Cu3AgGa2Al2Te8 (C2)

This crystal was modelled from Cu2GaAlTe4 (I-42m) by replacing 25% of the Cu by Ag in an ordered pattern.

HSE06: hybrid DFT (VASP), gave the structure
G0W0@r2SCAN: many-body GW (VASP), at the HSE06 geometry

Computing times, on virtual CPUs of a shared Intel Xeon server
Method | k-points | One run
HSE06 (VASP) | 2×2×2 | 15 min on 16 CPUs
r2SCAN (VASP) | 4×4×3 | 4.9 min on 16 CPUs
G0W0@r2SCAN (VASP) | 2×2×2 | 38 min on 16 CPUs
evGW0@r2SCAN (VASP) | 2×2×1 | 33 min on 16 CPUs
One run is the wall time to compute the 16-atom cell from scratch, at fixed geometry with those k-points, plus any analysis of its bands, orbitals and charges, which differs between methods. Semilocal runs correct the energies, forces and stresses of HSE06 (VASP) for a coarse k-mesh, and a single run's time leaves them out.

The G0W0@r2SCAN gap is rough, as its basis and k-mesh aren't fully converged. Spin-orbit coupling is left out of the properties listed below, though the crystal holds Te. The HSE06 k-mesh is coarse, which can put its gap about 0.05 eV off.

Property | Method and value
Band gap (eV) | HSE06 gives 1.03, G0W0@r2SCAN gives 0.91
Formation energy (eV/atom) | HSE06 gives −0.445
Volume per atom (Å³) | HSE06 gives 28.41

In HSE06 the gap is direct in this ordered cell; the valence edge is mainly Te p and Cu d. The self-consistent evGW0@r2SCAN in the program VASP gives a band gap of 0.92 eV. PBEsol in the program GPAW disagrees on the band gap, giving 0.18 eV. GAM typically makes a semiconductor's gap 0.7 eV too narrow. GAM in the program VASP disagrees on the band gap, giving 0.32 eV.

At 0 K, the machine-learned potential PET-OMAD-S finds no imaginary vibration at the zone centre. Its HSE06 energy of mixing from Cu2GaAlTe4 and Ag2GaAlTe4 in the I-42m structure is +5 meV/atom.

Monoclinic, C2 (No. 5), with a = 8.561 Å, b = 12.397 Å, c = 8.565 Å, β = 90.0°
Al 4c (0.250, 0.2501, 0.747)
Ag 2a (0, 0.0001, 0)
Cu 2b (0, 0.5005, 1/2), 2a (0, 0.5033, 0), 2b (0, 0.9967, 1/2)
Ga 4c (0.250, 1/4, 0.253)
Te 4c (0.001, 0.1252, 0.737), 4c (0.000, 0.6215, 0.251), 4c (0.262, 0.8723, 0.001), 4c (0.250, 0.3807, 0.501)